Relaxed structures: In2AlAs3

One point defect at a time was put into In2AlAs3: In-on-As antisite (next to 1 Al and 3 In); As vacancy (next to 4 In); In vacancy (site 2 of 2). The perfect cell has 24 atoms. Its lattice was held, and the atoms relaxed.

A neutral In-on-As antisite (next to 1 Al and 3 In) in In2AlAs3 (P3m1), 24-atom cell, relaxed in PBE (GPAW):
{"group": "P3m1", "cell": {"a": 8.518, "c": 10.442}, "sites": [["Al", "1a", 0, 0, 0.7256], ["Al", "3d", 0, 0.5, 0.7495], ["As", "1b", "1/3", "2/3", 0.323], ["As", "1c", "2/3", "1/3", 0.6877], ["As", "3d", 0.1693, 0.3385, 0.6749], ["As", "3d", 0.3376, 0.1688, 0.3402], ["As", "3d", 0.501, 0.002, 0.987], ["In", "1a", 0, 0, 0.9731], ["In", "1b", "1/3", "2/3", 0.0718], ["In", "1c", "2/3", "1/3", 0.4353], ["In", "3d", 0.1697, 0.3394, 0.4205], ["In", "3d", 0.3398, 0.1699, 0.0891]]}

A neutral As vacancy (next to 4 In) in In2AlAs3 (P3m1), 24-atom cell, spin-polarized, relaxed in PBE (GPAW):
{"group": "P3m1", "cell": {"a": 8.518, "c": 10.442}, "sites": [["Al", "1c", "2/3", "1/3", 0.743], ["Al", "3d", 0.1639, 0.3278, 0.7546], ["As", "1b", "1/3", "2/3", 0.6887], ["As", "1c", "2/3", "1/3", 0.9824], ["As", "3d", 0.0039, 0.5019, 0.326], ["As", "3d", 0.1563, 0.3126, 0.994], ["As", "3d", 0.3293, 0.1647, 0.6733], ["In", "1a", 0, 0, 0.1411], ["In", "1b", "1/3", "2/3", 0.4282], ["In", "3d", 0.0068, 0.5034, 0.0679], ["In", "3d", 0.3255, 0.1627, 0.4123]]}

A neutral In vacancy (site 2 of 2) in In2AlAs3 (P3m1), 24-atom cell, relaxed in PBE (GPAW):
{"group": "P3m1", "cell": {"a": 8.518, "c": 10.442}, "sites": [["Al", "1b", "1/3", "2/3", 0.751], ["Al", "3d", 0.327, 0.1635, 0.7433], ["As", "1a", 0, 0, 0.6658], ["As", "1b", "1/3", "2/3", 0.9925], ["As", "1c", "2/3", "1/3", 0.3311], ["As", "3d", 0, 0.5, 0.6777], ["As", "3d", 0.1464, 0.2927, 0.3429], ["As", "3d", 0.3283, 0.1642, 0.9848], ["In", "1c", "2/3", "1/3", 0.0733], ["In", "3d", 0.0092, 0.5046, 0.4169], ["In", "3d", 0.1657, 0.3315, 0.0888]]}
